Relaxed structures: ZnSnO3

In ZnSnO3, every Sn atom was replaced by Si, Ti or Pb. Each began in the structure of ZnSnO3, and the atoms and the lattice relaxed within its symmetry.

ZnSnO3 (C2/m), unstable to distortion according to a learned potential, relaxed in PBE+D3(BJ) (VASP):
{"group": "C2/m", "cell": {"a": 15.207, "b": 3.201, "c": 5.582, "beta": 90.41}, "sites": [["O", "4i", 0.0911, 0.5, 0.3893], ["O", "4i", 0.0971, 0, 0.9157], ["O", "4i", 0.2433, 0, 0.2051], ["Sn", "4i", 0.1617, 0.5, 0.081], ["Zn", "4i", 0.1018, 0, 0.5752]]}

ZnSiO3 (C2/m), unstable to distortion according to a learned potential, relaxed in PBE+D3(BJ) (VASP):
{"group": "C2/m", "cell": {"a": 14.545, "b": 2.774, "c": 5.238, "beta": 102.58}, "sites": [["O", "4i", 0.0707, 0.5, 0.6917], ["O", "4i", 0.1219, 0, 0.1175], ["O", "4i", 0.2219, 0, 0.8128], ["Si", "4i", 0.1641, 0.5, 0.9586], ["Zn", "4i", 0.0855, 0, 0.4387]]}

ZnTiO3 (C2/m), unstable to distortion according to a learned potential, relaxed in PBE+D3(BJ) (VASP):
{"group": "C2/m", "cell": {"a": 14.0, "b": 2.963, "c": 5.602, "beta": 98.71}, "sites": [["O", "4i", 0.0921, 0, 0.9154], ["O", "4i", 0.1036, 0.5, 0.3688], ["O", "4i", 0.2449, 0.5, 0.7946], ["Ti", "4i", 0.1553, 0.5, 0.0898], ["Zn", "4i", 0.1356, 0, 0.5952]]}

ZnPbO3 (C2/m), relaxed in PBE+D3(BJ) (VASP):
{"group": "C2/m", "cell": {"a": 15.589, "b": 3.395, "c": 5.477, "beta": 105.83}, "sites": [["O", "4i", 0.0776, 0, 0.4096], ["O", "4i", 0.088, 0.5, 0.9269], ["O", "4i", 0.2486, 0, 0.2858], ["Pb", "4i", 0.1605, 0.5, 0.3159], ["Zn", "4i", 0.0587, 0, 0.7617]]}

ZnTiO3 (C2/m), held on the lattice of ZnSnO3, relaxed in PBE+D3(BJ) (VASP):
{"group": "C2/m", "cell": {"a": 15.229, "b": 3.202, "c": 5.581, "beta": 90.25}, "sites": [["O", "4i", 0.0866, 0.5, 0.2316], ["O", "4i", 0.124, 0, 0.768], ["O", "4i", 0.2202, 0, 0.1569], ["Ti", "4i", 0.1605, 0.5, 0.9586], ["Zn", "4i", 0.1165, 0, 0.4185]]}
